Crystal record: CsNa2TaS4 (I-42m)

The starting structure is a calculated one from the Alexandria database (agm004852032).

PBEsol: plane-wave DFT (VASP), gave the structure
HSE06: hybrid DFT (VASP), relaxed for itself
MACE-MPA-0: machine-learned potential, relaxed for itself
r2SCAN: meta-GGA DFT (GPAW), relaxed for itself

Computing times, on virtual CPUs of a shared Intel Xeon server
Method | k-points | One run
PBEsol (VASP) | 5×5×5 | not given
r2SCAN (GPAW) | 5×5×5 | 3.6 min on 4 CPUs
mTASK (VASP) | 5×5×5 | not given
B1WC (VASP) | 3×3×3 | not given
HSE06 (VASP) | 3×3×3 | not given
MACE-MPA-0 | n/a | under 1 s on 1 CPU
One run is the wall time to compute the 8-atom cell from scratch, at fixed geometry with those k-points, plus any analysis of its bands, orbitals and charges, which differs between methods. Semilocal runs correct the energies, forces and stresses of HSE06 (VASP) for a coarse k-mesh, and a single run's time leaves them out.

The formation energy's elemental references include the S8 molecule. The HSE06 k-mesh is coarse, which can put its gap about 0.05 eV off.

The crystal is tetragonal (I-42m). Its primitive cell in POSCAR format:
CsNa2TaS4
1.0
-3.6101 3.6101 4.4082
3.6101 -3.6101 4.4082
3.6101 3.6101 -4.4082
Na S Cs Ta
2 4 1 1
Direct
0.75 0.25 0.5
0.25 0.75 0.5
0.5339 0.5339 0.3647
0.4661 0.8308 0
0.1692 0.1692 0.6353
0.8308 0.4661 0
0 0 0
0.5 0.5 0

Cs has 8 S at 3.50 to 3.62 Å; Na has 4 S at 2.79 Å; Ta has 4 S at 2.28 Å.

At 0 K, PBEsol finds no imaginary vibration at the zone centre.

Property | Method and value
Band gap (eV) | PBEsol gives 2.53, HSE06 gives 3.58, r2SCAN gives 2.93
Formation energy (eV/atom) | PBEsol gives −1.176, HSE06 gives −1.296, MACE-MPA-0 gives −1.210, r2SCAN gives −1.430
Volume per atom (Å³) | PBEsol gives 28.72, HSE06 gives 29.93, MACE-MPA-0 gives 30.73, r2SCAN gives 29.61
Mean static permittivity | PBEsol gives 7.6
Bulk modulus (GPa) | PBEsol gives 22, MACE-MPA-0 gives 21
Harmonic-mean electron mass (m_e) | PBEsol gives 1.021
Mean electronic permittivity | PBEsol gives 3.91

In PBEsol the gap is direct; the valence edge is mainly S p; the conduction edge is mainly Ta d. mTASK in the program VASP disagrees on the harmonic-mean electron mass, giving 1.502 m_e.